Relaxed structures: Zn4Se3Te

In Zn4Se3Te, every Zn atom was replaced by Mg or Cd. Each began in the structure of Zn4Se3Te, and the atoms and the lattice relaxed within its symmetry.

Cd4Se3Te (P3m1), relaxed in PBEsol (VASP):
{"group": "P3m1", "cell": {"a": 4.378, "c": 14.304}, "sites": [["Cd", "1a", 0, 0, 0.2384], ["Cd", "1a", 0, 0, 0.7535], ["Cd", "1c", "2/3", "1/3", 0.5122], ["Cd", "1c", "2/3", "1/3", 0.9957], ["Se", "1a", 0, 0, 0.9384], ["Se", "1c", "2/3", "1/3", 0.1807], ["Se", "1c", "2/3", "1/3", 0.6962], ["Te", "1a", 0, 0, 0.4349]]}
